Relaxed structures: PtPdSi

In PtPdSi, one Pd atom in 8 was replaced by Co, Cu or Au. All runs used one cell of 24 atoms, in which the atoms and the lattice relaxed.

Co substituting for Pd in PtPdSi (I-4m2), 1 in 8, relaxed in PBEsol (VASP):
{"group": "I-4m2", "cell": {"a": 7.975, "c": 11.275}, "sites": [["Co", "2a", 0, 0, 0], ["Pd", "2b", 0, 0, 0.5], ["Pd", "4f", 0, 0.5, 0.501], ["Pd", "8h", 0.249, 0.251, 0.75], ["Pt", "2c", 0, 0.5, 0.25], ["Pt", "2d", 0, 0.5, 0.75], ["Pt", "4e", 0, 0, 0.2489], ["Pt", "8g", 0.2489, 0.2489, 0], ["Si", "8i", 0, 0.2414, 0.8793], ["Si", "8i", 0, 0.2506, 0.3747]]}

Cu substituting for Pd in PtPdSi (I-4m2), 1 in 8, relaxed in PBEsol (VASP):
{"group": "I-4m2", "cell": {"a": 8.008, "c": 11.293}, "sites": [["Cu", "2a", 0, 0, 0], ["Pd", "2b", 0, 0, 0.5], ["Pd", "4f", 0, 0.5, 0.0002], ["Pd", "8h", 0.2499, 0.2501, 0.25], ["Pt", "2c", 0, 0.5, 0.25], ["Pt", "2d", 0, 0.5, 0.75], ["Pt", "4e", 0, 0, 0.2473], ["Pt", "8g", 0.2475, 0.2475, 0], ["Si", "8i", 0, 0.2488, 0.8757], ["Si", "8i", 0, 0.249, 0.3754]]}

Au substituting for Pd in PtPdSi (I-4m2), 1 in 8, relaxed in PBEsol (VASP):
{"group": "I-4m2", "cell": {"a": 8.122, "c": 11.143}, "sites": [["Au", "2a", 0, 0, 0], ["Pd", "2b", 0, 0, 0.5], ["Pd", "4f", 0, 0.5, 0.0005], ["Pd", "8h", 0.2494, 0.2506, 0.25], ["Pt", "2c", 0, 0.5, 0.25], ["Pt", "2d", 0, 0.5, 0.75], ["Pt", "4e", 0, 0, 0.25], ["Pt", "8g", 0.2497, 0.2497, 0.5], ["Si", "8i", 0, 0.2499, 0.3752], ["Si", "8i", 0, 0.255, 0.8726]]}
